Mg4Cd4S7Se (P3m1)

This crystal was derived from Mg4Zn4S7Se (P3m1; itself made from ZnS by substitution) by replacing Zn by Cd.

We optimised the atoms and lattice with plane-wave HSE06 in VASP, keeping the symmetry. For comparison we relaxed it with r2SCAN (VASP) and the machine-learned potential PET-OMat-S+D3(BJ).

Computing times, on virtual CPUs of a shared AMD EPYC server
Method | k-points | One run
HSE06 (VASP) | 4×4×1 | not given
r2SCAN (VASP) | 7×7×1 | not given
GLLB-SC (GPAW) | 7×7×1 | 1.8 min on 2 CPUs
TASK (VASP) | 7×7×1 | not given
Hartree-Fock (VASP) | 4×4×1 | not given
PET-OMat-S+D3(BJ) | n/a | under 1 s on 1 CPU
One run is the wall time to compute the 16-atom cell from scratch, at fixed geometry with those k-points, plus any analysis of its bands, orbitals and charges, which differs between methods. Semilocal runs correct the energies, forces and stresses of HSE06 (VASP) for a coarse k-mesh, and a single run's time leaves them out.

The formation energy's elemental references include the S8 molecule. The HSE06 k-mesh is coarse, which can put its gap about 0.05 eV off.

The crystal is trigonal (P3m1). Its primitive cell in POSCAR format:
Mg4Cd4S7Se
1.0
2.0569 0 3.5627
-4.1138 0 0
0 -26.7787 0
Mg S Cd Se
4 7 4 1
Direct
0.6667 0.3333 0.3753
0.3333 0.6667 0.128
0 0 0.9977
0.3333 0.6667 0.6226
0.6667 0.3333 0.4667
0.3333 0.6667 0.2194
0 0 0.3481
0.6667 0.3333 0.9709
0.3333 0.6667 0.714
0 0 0.8423
0 0 0.5954
0 0 0.2527
0.6667 0.3333 0.8757
0 0 0.7471
0 0 0.5
0 0 0.0939

Property | Method and value
Band gap (eV) | HSE06 gives 2.83, r2SCAN gives 2.27
Formation energy (eV/atom) | HSE06 gives −1.125, r2SCAN gives −1.198, PET-OMat-S+D3(BJ) gives −1.054
Volume per atom (Å³) | HSE06 gives 24.53, r2SCAN gives 24.45, PET-OMat-S+D3(BJ) gives 24.16
Bulk modulus (GPa) | PET-OMat-S+D3(BJ) gives 57

In HSE06 the gap is direct; the valence edge is mainly S p; the conduction edge is mainly S s and Cd s. Hartree-Fock typically makes a semiconductor's gap 5.9 eV too wide. Hartree-Fock in the program VASP disagrees on the band gap, giving 9.22 eV.

At 0 K, PET-OMat-S+D3(BJ) finds no imaginary vibration in a supercell of 64 atoms.